Ba2FeO2F2 (I4/mmm)

Ba2FeO2F2 was derived from Sr2CuO2F2 (I4/mmm) by replacing Cu by Fe, then replacing Sr by Ba.

r2SCAN: meta-GGA DFT (our DFT code), gave the structure
PBEsol: plane-wave DFT (our DFT code), relaxed for itself
PBEsol+SOC: plane-wave DFT (VASP), at the r2SCAN geometry

Computing times, on virtual CPUs of a shared AMD EPYC server
Method | k-points | One run
r2SCAN (our DFT code) | 9×9×9 | 1.7 min on 1 CPU
PBEsol (our DFT code) | 9×9×9 | 63 s on 1 CPU
PBEsol+SOC (VASP) | 9×9×9 | not given
r2SCAN+rVV10 (our DFT code) | 9×9×9 | 47 s on 1 CPU
r2SCAN-L (VASP) | 9×9×9 | not given
HSE06 (our DFT code) | 7×7×7 | 36 s on 8 CPUs
HSE03 (our DFT code) | 7×7×7 | 37 s on 8 CPUs
PBEsol+DMFT (w2dynamics) | 8×8×8 | not given
One run is the wall time to compute the 7-atom cell from scratch, at fixed geometry with those k-points, plus any analysis of its bands, orbitals and charges, which differs between methods. DMFT's k-points and times are for primitive cells, which can have fewer atoms, and one run covers its bands and all the iterations of its loop.

r2SCAN tends to overstate a metal's moments. r2SCAN often misses the gap of magnetic compounds like this one. The density of states is a broadened average over interpolated bands, and can be 20% or more from the value at the Fermi level itself. Bulk Ba2FeO2F2 was computed with parallel spins. At its relaxed geometry under PBEsol, the lower of two antiparallel starts ends within 15 meV per magnetic atom, so the true order is left open. That test may not hold for r2SCAN, which finds much larger moments.

Property | r2SCAN | PBEsol | PBEsol+SOC
Formation energy (eV/atom) | −2.952 | −2.683 | n/a
Spin moment per atom (μB) | 0.56 | 0.46 | 0.50
Volume per atom (Å³) | 17.18 | 16.32 | n/a
Bulk modulus (GPa) | n/a | 79 | n/a
Density of states at E_F (states/eV per atom) | 0.07 | 0.34 | 0.33
Shear modulus (GPa) | n/a | 40 | n/a

It has no band gap in r2SCAN, and the states at the Fermi level are mainly Fe d. Dynamical mean-field theory (PBEsol+DMFT in w2dynamics; U = 7.2 eV and J = 0.82 eV on Fe d; a static U of 12 eV on F p and 8 eV on O p) describes the paramagnet at 600 K. Such results depend on U and J, and a gap is typically 0.6 eV off. The paramagnet is an insulator, whose states are 81% Fe d just below the gap and 66% just above. It has a gap of about 1.9 eV and unscreened d moments of up to 3.8 μB.

At 0 K, r2SCAN finds no imaginary vibration at the zone centre.

data_Ba2FeO2F2
_symmetry_space_group_name_H-M 'I4/mmm'
_symmetry_Int_Tables_number 139
_cell_length_a 4.115
_cell_length_b 4.115
_cell_length_c 14.208
_cell_angle_alpha 90
_cell_angle_beta 90
_cell_angle_gamma 90
loop_
_atom_site_label
_atom_site_fract_x
_atom_site_fract_y
_atom_site_fract_z
O1 0 0.5 0
F1 0 0.5 0.25
Fe1 0 0 0
Ba1 0 0 0.3651